Monoclinic Rh10SiGe5 from first principles

Rh10SiGe5 was modelled from Rh5Si3 (Pbam) by replacing 83.3% of the Si by Ge in an ordered pattern.

We optimised the atoms and lattice with plane-wave r2SCAN in our DFT code, keeping the symmetry. For comparison we relaxed it with the hybrid HSE06 (our DFT code), PBEsol (our DFT code) and the machine-learned potential MACE-MPA-0.

Computing times, on virtual CPUs of a shared AMD EPYC server
Method | k-points | One run
r2SCAN (our DFT code) | 6×3×8 | 4.1 min on 1 CPU
r2SCAN (VASP) | 6×3×8 | not given
PBEsol (our DFT code) | 6×3×8 | 2.8 min on 1 CPU
HSE06 (our DFT code) | 6×3×8 | 3.3 min on 8 CPUs
MACE-MPA-0 | n/a | under 1 s on 1 CPU
One run is the wall time to compute the 16-atom cell from scratch, at fixed geometry with those k-points, plus any analysis of its bands, orbitals and charges, which differs between methods.

HSE06 tends to make a metal's bands too wide and its moments too large, so a GGA is often nearer to measurement. The density of states is a broadened average over interpolated bands, and can be 20% or more from the value at the Fermi level itself.

The crystal is monoclinic (Pm). Its primitive cell in extended XYZ format, in Å:
16
Lattice="5.47 0.0014 0 0.0028 10.4694 0 0 0 3.9256" pbc="T T T"
Ge 5.412 5.208 0
Ge 2.678 0.027 0
Ge 0.488 8.789 1.963
Ge 3.215 6.941 1.963
Ge 2.215 3.661 1.963
Si 4.965 1.586 1.963
Rh 0.018 0.071 0
Rh 2.79 5.205 0
Rh 0.875 2.963 0
Rh 4.616 7.487 0
Rh 3.656 2.22 0
Rh 1.874 8.238 0
Rh 0.911 6.3 1.963
Rh 4.6 3.983 1.963
Rh 3.661 9.423 1.963
Rh 1.804 1.196 1.963

At 0 K, PBEsol finds no imaginary vibration at the zone centre. Its r2SCAN energy of mixing from Rh5Si3 and Rh5Ge3 in the Pbam structure is +5 meV/atom.

Property | r2SCAN | HSE06 | PBEsol | MACE-MPA-0
Formation energy (eV/atom) | −0.519 | −0.722 | −0.550 | −0.530
Volume per atom (Å³) | 14.05 | 13.82 | 13.75 | 14.25
Bulk modulus (GPa) | n/a | n/a | n/a | 192
Density of states within 0.4 eV of E_F (states/eV per atom) | 0.50 | 0.38 | 0.53 | n/a

It has no band gap in r2SCAN, and the states at the Fermi level are mainly Rh d. It has none in HSE06 either.